Relaxed structures: SnSi5C6

The amount of In in SnSi5C6 was varied, by putting it in place of one Si atom (site 1 of 3) in cells of 24 and 12 atoms. In each cell the atoms and the lattice relaxed.

In substituting for Si (site 1 of 3) in SnSi5C6 (R3), 10% In, relaxed in PBEsol (GPAW):
24
Lattice="2.7606 -4.7814 0 2.7606 4.7814 0 -2.7606 1.5938 10.5852" pbc="T T T"
Si 1.866 -3.203 0.064
Si 1.814 -0.015 0.064
Si 1.84 3.218 0.064
C 2.002 -3.189 1.962
C 1.759 -0.14 1.962
C 1.76 3.328 1.962
Si 2.761 -1.594 2.609
Si 0 0 2.632
Sn 2.761 1.594 2.679
C 2.761 -1.594 4.527
C 0 0 4.592
C 2.761 1.594 4.814
Si 1.846 -0.048 5.253
Si -0.881 1.623 5.253
Si 1.795 3.207 5.253
C 1.898 -0.192 7.119
C -0.782 1.74 7.119
C 1.645 3.234 7.119
In 2.761 1.594 7.943
Sn 0 0 7.969
Si 0 3.188 7.961
C 0 3.188 9.963
C 0 0 10.096
C 2.761 1.594 10.105

In substituting for Si (site 1 of 3) in SnSi5C6 (R3), 20% In, relaxed in PBEsol (GPAW):
12
Lattice="-2.7949 4.841 0 2.7949 4.841 0 0 -3.2273 -5.3741" pbc="T T T"
Si -0.969 1.638 -5.357
Si 1.861 3.183 -5.357
Si -0.892 4.861 -5.357
C -1.108 1.675 -3.485
C 1.898 3.044 -3.485
C -0.79 4.963 -3.485
In 0 0 -2.713
Si 0 6.455 -2.706
Sn 0 3.227 -2.615
C 0 6.455 -0.706
C 0 0 -0.545
C 0 3.227 -0.464
